Crystal record: SbB5P6 (Amm2)

This crystal was modelled from AlB5N6 (Amm2; itself made from BN by substitution) by replacing N by P, then replacing Al by Sb.

The geometry is from PBE+D3(BJ) (420 eV cutoff) under symmetry constraints. Values from r2SCAN+rVV10 follow a separate relaxation.

Computing times, on virtual CPUs of a shared Intel Xeon (Granite Rapids) server
Method | k-points | One run
PBE+D3(BJ) | 10×10×5 | 2.8 min on 1 CPU
r2SCAN+rVV10 | 10×10×5 | 2 min on 1 CPU
One run is the wall time to compute the 12-atom cell from scratch, at fixed geometry with those k-points, plus any analysis of its bands, orbitals and charges, which differs between methods.

A machine-learned potential finds that this structure, once disturbed, distorts and gains at least 326 meV per atom. The density of states is a broadened average over interpolated bands, and can be 20% or more from the value at the Fermi level itself. The formation energy's elemental references include orthorhombic P.

Property | Method and value
Formation energy (eV/atom) | PBE+D3(BJ) gives 0.433, r2SCAN+rVV10 gives 0.388
Volume per atom (Å³) | PBE+D3(BJ) gives 16.23, r2SCAN+rVV10 gives 17.37
Density of states within 0.4 eV of E_F (states/eV per atom) | PBE+D3(BJ) gives 0.28, r2SCAN+rVV10 gives 0.27

It has no band gap in PBE+D3(BJ), and the states at the Fermi level are mainly P p and B p.

In PBE+D3(BJ) it is unstable against its elements.

The crystal is orthorhombic (Amm2). Its primitive cell in fractional coordinates:
a, b, c = 3.292, 9.223, 6.52 Å; α, β, γ = 90°, 90°, 100.28°
B 0.9889 0.9777 0.5
B 0.9996 0.9992 0
B 0.3488 0.6976 0.5
B 0.3339 0.6678 0
B 0.6668 0.3336 0
P 0.4438 0.8877 0
P 0.8911 0.7821 0.5
P 0.7781 0.5563 0
P 0.251 0.502 0.5
P 0.1099 0.2197 0
P 0.5285 0.0571 0.5
Sb 0.6596 0.3193 0.5